Relaxed structures: AuAg4

Films of AuAg4 with (10-11) faces were cut to different thicknesses. Each has the bulk's composition, and bare surfaces. Indices refer to the conventional cell of the ordered crystal (R-3m). On the cubic axes of the simpler crystal in which Ag and Au aren't told apart, (10-11) is of the type {733}. The in-plane lattice was held at the bulk's, and all atoms relaxed.

AuAg4 (R-3m), relaxed in r2SCAN:
{"group": "R-3m", "cell": {"a": 2.888, "c": 35.944}, "sites": [["Ag", "6c", 0, 0, 0.2], ["Ag", "6c", 0, 0, 0.4006], ["Au", "3a", 0, 0, 0]]}

AuAg4 (R-3m), relaxed in PBEsol:
{"group": "R-3m", "cell": {"a": 2.858, "c": 35.416}, "sites": [["Ag", "6c", 0, 0, 0.2], ["Ag", "6c", 0, 0, 0.4005], ["Au", "3a", 0, 0, 0]]}

The (10-11) surface of AuAg4 (R-3m), 4.9 Å film, relaxed in r2SCAN:
10
Lattice="2.8875 0 0 -1.4438 12.0101 0 0 0 17.446" pbc="T T F"
Ag 0 5.207 6.835
Au 1.444 0.136 7.389
Ag 0 2.516 7.497
Ag 1.444 9.774 7.542
Ag 1.444 7.135 8.28
Ag 1.444 4.35 9.166
Ag 1.444 1.711 9.904
Ag 0 8.968 9.949
Au 1.444 11.349 10.057
Ag 0 6.277 10.611

The (10-11) surface of AuAg4 (R-3m), 4.9 Å film, relaxed in PBEsol:
10
Lattice="2.8578 0 0 -1.4289 11.8343 0 0 0 17.446" pbc="T T F"
Ag 0 5.125 6.834
Au 1.429 0.123 7.472
Ag 0 2.48 7.535
Ag 1.429 9.6 7.52
Ag 1.429 7.009 8.289
Ag 1.429 4.308 9.157
Ag 1.429 1.716 9.926
Ag 0 8.836 9.911
Au 1.429 11.194 9.974
Ag 0 6.192 10.612

The (10-11) surface of AuAg4 (R-3m), 7.4 Å film, relaxed in r2SCAN:
15
Lattice="2.8875 0 0 -1.4438 12.0101 0 0 0 19.9145" pbc="T T F"
Ag 1.444 9.574 6.679
Ag 0 4.749 7.028
Au 0 11.866 7.477
Ag 1.444 7.04 7.942
Ag 0 2.181 8.267
Ag 0 9.279 9.102
Ag 1.444 4.492 9.43
Au 1.444 11.66 9.957
Ag 0 6.817 10.484
Ag 1.444 2.031 10.812
Ag 1.444 9.128 11.647
Ag 0 4.269 11.973
Au 0 11.454 12.437
Ag 1.444 6.561 12.886
Ag 0 1.735 13.236

The (10-11) surface of AuAg4 (R-3m), 7.4 Å film, relaxed in PBEsol:
15
Lattice="2.8578 0 0 -1.4289 11.8343 0 0 0 19.9145" pbc="T T F"
Ag 1.429 9.42 6.684
Ag 0 4.66 7.068
Au 0 11.678 7.505
Ag 1.429 6.925 7.96
Ag 0 2.135 8.323
Ag 0 9.146 9.081
Ag 1.429 4.423 9.444
Au 1.429 11.489 9.957
Ag 0 6.722 10.47
Ag 1.429 1.998 10.833
Ag 1.429 9.009 11.591
Ag 0 4.219 11.954
Au 0 11.301 12.41
Ag 1.429 6.484 12.847
Ag 0 1.725 13.231

The (10-11) surface of AuAg4 (R-3m), 9.9 Å film, relaxed in r2SCAN:
20
Lattice="2.8875 0 0 -1.4438 12.0101 0 0 0 22.383" pbc="T T F"
Ag 1.444 9.571 6.617
Ag 0 4.727 7.018
Au 0 11.847 7.499
Ag 1.444 7.027 7.882
Ag 0 2.171 8.275
Ag 0 9.265 9.029
Ag 1.444 4.467 9.411
Au 1.444 11.665 9.974
Ag 0 6.798 10.458
Ag 1.444 2.024 10.86
Ag 1.444 9.111 11.523
Ag 0 4.337 11.925
Au 0 11.48 12.409
Ag 1.444 6.668 12.972
Ag 0 1.869 13.354
Ag 0 8.964 14.108
Ag 1.444 4.107 14.501
Au 1.444 11.298 14.884
Ag 0 6.408 15.365
Ag 1.444 1.564 15.766

The (10-11) surface of AuAg4 (R-3m), 9.9 Å film, relaxed in PBEsol:
20
Lattice="2.8578 0 0 -1.4289 11.8343 0 0 0 22.383" pbc="T T F"
Ag 1.429 9.422 6.654
Ag 0 4.649 7.068
Au 0 11.673 7.528
Ag 1.429 6.919 7.932
Ag 0 2.134 8.337
Ag 0 9.14 9.041
Ag 1.429 4.403 9.44
Au 1.429 11.495 9.98
Ag 0 6.701 10.463
Ag 1.429 1.987 10.879
Ag 1.429 8.985 11.504
Ag 0 4.27 11.921
Au 0 11.312 12.403
Ag 1.429 6.568 12.943
Ag 0 1.832 13.342
Ag 0 8.838 14.046
Ag 1.429 4.053 14.452
Au 1.429 11.133 14.855
Ag 0 6.323 15.315
Ag 1.429 1.55 15.729
